Relaxed structures: Sc2RhNi

In Sc2RhNi, every Sc atom was replaced by Ti, Y, Lu or Hf. Each began in the structure of Sc2RhNi, and the atoms and the lattice relaxed within its symmetry.

Sc2RhNi (P4/mmm), relaxed in PBEsol (our DFT code):
{"group": "P4/mmm", "cell": {"a": 3.149, "c": 6.341}, "sites": [["Ni", "1d", 0.5, 0.5, 0.5], ["Rh", "1c", 0.5, 0.5, 0], ["Sc", "2g", 0, 0, 0.2547]]}

Sc2RhNi (P4/mmm), relaxed in optB86b-vdW (VASP):
{"group": "P4/mmm", "cell": {"a": 3.165, "c": 6.384}, "sites": [["Ni", "1d", 0.5, 0.5, 0.5], ["Rh", "1c", 0.5, 0.5, 0], ["Sc", "2g", 0, 0, 0.2548]]}

Sc2RhNi (P4/mmm), relaxed in MS-PBEl (VASP):
{"group": "P4/mmm", "cell": {"a": 3.19, "c": 6.435}, "sites": [["Ni", "1d", 0.5, 0.5, 0.5], ["Rh", "1c", 0.5, 0.5, 0], ["Sc", "2g", 0, 0, 0.2544]]}

Sc2RhNi (P4/mmm), relaxed in HISS (our DFT code):
{"group": "P4/mmm", "cell": {"a": 3.169, "c": 6.391}, "sites": [["Ni", "1d", 0.5, 0.5, 0.5], ["Rh", "1c", 0.5, 0.5, 0], ["Sc", "2g", 0, 0, 0.2539]]}

Sc2RhNi (P4/mmm), relaxed in vdW-DF-cx (SIESTA):
{"group": "P4/mmm", "cell": {"a": 3.154, "c": 6.354}, "sites": [["Ni", "1d", 0.5, 0.5, 0.5], ["Rh", "1c", 0.5, 0.5, 0], ["Sc", "2g", 0, 0, 0.2552]]}

Ti2RhNi (P4/mmm), unstable to distortion according to a learned potential, relaxed in r2SCAN (our DFT code):
{"group": "P4/mmm", "cell": {"a": 2.98, "c": 6.314}, "sites": [["Ni", "1d", 0.5, 0.5, 0.5], ["Rh", "1c", 0.5, 0.5, 0], ["Ti", "2g", 0, 0, 0.2617]]}

Ti2RhNi (P4/mmm), unstable to distortion according to a learned potential, relaxed in MS-PBEl (VASP):
{"group": "P4/mmm", "cell": {"a": 2.976, "c": 6.375}, "sites": [["Ni", "1d", 0.5, 0.5, 0.5], ["Rh", "1c", 0.5, 0.5, 0], ["Ti", "2g", 0, 0, 0.2618]]}

Ti2RhNi (P4/mmm), unstable to distortion according to a learned potential, relaxed in HSE06 (our DFT code):
{"group": "P4/mmm", "cell": {"a": 2.973, "c": 6.305}, "sites": [["Ni", "1d", 0.5, 0.5, 0.5], ["Rh", "1c", 0.5, 0.5, 0], ["Ti", "2g", 0, 0, 0.2624]]}

Y2RhNi (P4/mmm), relaxed in r2SCAN (our DFT code):
{"group": "P4/mmm", "cell": {"a": 3.382, "c": 6.842}, "sites": [["Ni", "1d", 0.5, 0.5, 0.5], ["Rh", "1c", 0.5, 0.5, 0], ["Y", "2g", 0, 0, 0.2522]]}

Y2RhNi (P4/mmm), relaxed in MS-PBEl (VASP):
{"group": "P4/mmm", "cell": {"a": 3.388, "c": 6.885}, "sites": [["Ni", "1d", 0.5, 0.5, 0.5], ["Rh", "1c", 0.5, 0.5, 0], ["Y", "2g", 0, 0, 0.252]]}

Y2RhNi (P4/mmm), relaxed in HSE06 (our DFT code):
{"group": "P4/mmm", "cell": {"a": 3.386, "c": 6.811}, "sites": [["Ni", "1d", 0.5, 0.5, 0.5], ["Rh", "1c", 0.5, 0.5, 0], ["Y", "2g", 0, 0, 0.2522]]}

Lu2RhNi (P4/mmm), relaxed in r2SCAN (our DFT code):
{"group": "P4/mmm", "cell": {"a": 3.284, "c": 6.706}, "sites": [["Lu", "2g", 0, 0, 0.2534], ["Ni", "1d", 0.5, 0.5, 0.5], ["Rh", "1c", 0.5, 0.5, 0]]}

Lu2RhNi (P4/mmm), relaxed in MS-PBEl (VASP):
{"group": "P4/mmm", "cell": {"a": 3.282, "c": 6.763}, "sites": [["Lu", "2g", 0, 0, 0.254], ["Ni", "1d", 0.5, 0.5, 0.5], ["Rh", "1c", 0.5, 0.5, 0]]}

Lu2RhNi (P4/mmm), relaxed in HSE06 (our DFT code):
{"group": "P4/mmm", "cell": {"a": 3.317, "c": 6.684}, "sites": [["Lu", "2g", 0, 0, 0.2531], ["Ni", "1d", 0.5, 0.5, 0.5], ["Rh", "1c", 0.5, 0.5, 0]]}

Hf2RhNi (P4/mmm), unstable to distortion according to a learned potential, relaxed in PBEsol (our DFT code) (doubtful):
{"group": "P4/mmm", "cell": {"a": 3.192, "c": 6.364}, "sites": [["Hf", "2g", 0, 0, 0.2568], ["Ni", "1d", 0.5, 0.5, 0.5], ["Rh", "1c", 0.5, 0.5, 0]]}

Hf2RhNi (P4/mmm), unstable to distortion according to a learned potential, relaxed in optB86b-vdW (VASP):
{"group": "P4/mmm", "cell": {"a": 3.203, "c": 6.396}, "sites": [["Hf", "2g", 0, 0, 0.2569], ["Ni", "1d", 0.5, 0.5, 0.5], ["Rh", "1c", 0.5, 0.5, 0]]}

Hf2RhNi (P4/mmm), unstable to distortion according to a learned potential, relaxed in r2SCAN (our DFT code):
{"group": "P4/mmm", "cell": {"a": 3.216, "c": 6.39}, "sites": [["Hf", "2g", 0, 0, 0.2569], ["Ni", "1d", 0.5, 0.5, 0.5], ["Rh", "1c", 0.5, 0.5, 0]]}

Hf2RhNi (P4/mmm), unstable to distortion according to a learned potential, relaxed in MS-PBEl (VASP):
{"group": "P4/mmm", "cell": {"a": 3.201, "c": 6.388}, "sites": [["Hf", "2g", 0, 0, 0.257], ["Ni", "1d", 0.5, 0.5, 0.5], ["Rh", "1c", 0.5, 0.5, 0]]}

Hf2RhNi (P4/mmm), unstable to distortion according to a learned potential, relaxed in HISS (our DFT code):
{"group": "P4/mmm", "cell": {"a": 3.173, "c": 6.546}, "sites": [["Hf", "2g", 0, 0, 0.2598], ["Ni", "1d", 0.5, 0.5, 0.5], ["Rh", "1c", 0.5, 0.5, 0]]}

Hf2RhNi (P4/mmm), unstable to distortion according to a learned potential, relaxed in HSE06 (our DFT code):
{"group": "P4/mmm", "cell": {"a": 3.188, "c": 6.522}, "sites": [["Hf", "2g", 0, 0, 0.2585], ["Ni", "1d", 0.5, 0.5, 0.5], ["Rh", "1c", 0.5, 0.5, 0]]}

Hf2RhNi (P4/mmm), unstable to distortion according to a learned potential, relaxed in vdW-DF-cx (SIESTA):
{"group": "P4/mmm", "cell": {"a": 3.189, "c": 6.417}, "sites": [["Hf", "2g", 0, 0, 0.2576], ["Ni", "1d", 0.5, 0.5, 0.5], ["Rh", "1c", 0.5, 0.5, 0]]}

Ti2RhNi (P4/mmm), held on the lattice of Sc2RhNi, relaxed in PBEsol (our DFT code):
{"group": "P4/mmm", "cell": {"a": 3.149, "c": 6.34}, "sites": [["Ni", "1d", 0.5, 0.5, 0.5], ["Rh", "1c", 0.5, 0.5, 0], ["Ti", "2g", 0, 0, 0.2577]]}

Ti2RhNi (P4/mmm), held on the lattice of Sc2RhNi, relaxed in r2SCAN (our DFT code):
{"group": "P4/mmm", "cell": {"a": 3.178, "c": 6.373}, "sites": [["Ni", "1d", 0.5, 0.5, 0.5], ["Rh", "1c", 0.5, 0.5, 0], ["Ti", "2g", 0, 0, 0.258]]}

Ti2RhNi (P4/mmm), held on the lattice of Sc2RhNi, relaxed in MS-PBEl (VASP):
{"group": "P4/mmm", "cell": {"a": 3.19, "c": 6.435}, "sites": [["Ni", "1d", 0.5, 0.5, 0.5], ["Rh", "1c", 0.5, 0.5, 0], ["Ti", "2g", 0, 0, 0.2576]]}

Ti2RhNi (P4/mmm), held on the lattice of Sc2RhNi, relaxed in HSE06 (our DFT code):
{"group": "P4/mmm", "cell": {"a": 3.172, "c": 6.406}, "sites": [["Ni", "1d", 0.5, 0.5, 0.5], ["Rh", "1c", 0.5, 0.5, 0], ["Ti", "2g", 0, 0, 0.2606]]}
